Relaxed structures: EuGe2

Biaxial strain was applied to EuGe2 in the (0001) plane. Positive strain is tensile. The atoms and the rest of the lattice relaxed, so that the only stress is the imposed one.

EuGe2 (P6/mmm), spin-polarized, relaxed in LDA (VASP):
{"group": "P6/mmm", "cell": {"a": 4.281, "c": 4.024}, "sites": [["Eu", "1a", 0, 0, 0], ["Ge", "2d", "1/3", "2/3", 0.5]]}

EuGe2 (P6/mmm), +1% biaxial strain in the (0001) plane, spin-polarized, relaxed in LDA (VASP):
{"group": "P6/mmm", "cell": {"a": 4.324, "c": 4.001}, "sites": [["Eu", "1a", 0, 0, 0], ["Ge", "2d", "1/3", "2/3", 0.5]]}

EuGe2 (P6/mmm), +2% biaxial strain in the (0001) plane, spin-polarized, relaxed in LDA (VASP):
{"group": "P6/mmm", "cell": {"a": 4.367, "c": 3.978}, "sites": [["Eu", "1a", 0, 0, 0], ["Ge", "2d", "1/3", "2/3", 0.5]]}

EuGe2 (P6/mmm), +3% biaxial strain in the (0001) plane, spin-polarized, relaxed in LDA (VASP):
{"group": "P6/mmm", "cell": {"a": 4.41, "c": 3.958}, "sites": [["Eu", "1a", 0, 0, 0], ["Ge", "2d", "1/3", "2/3", 0.5]]}

EuGe2 (P6/mmm), +3% biaxial strain in the (0001) plane, other dimensions held, spin-polarized, relaxed in LDA (VASP):
{"group": "P6/mmm", "cell": {"a": 4.41, "c": 4.024}, "sites": [["Eu", "1a", 0, 0, 0], ["Ge", "2d", "1/3", "2/3", 0.5]]}
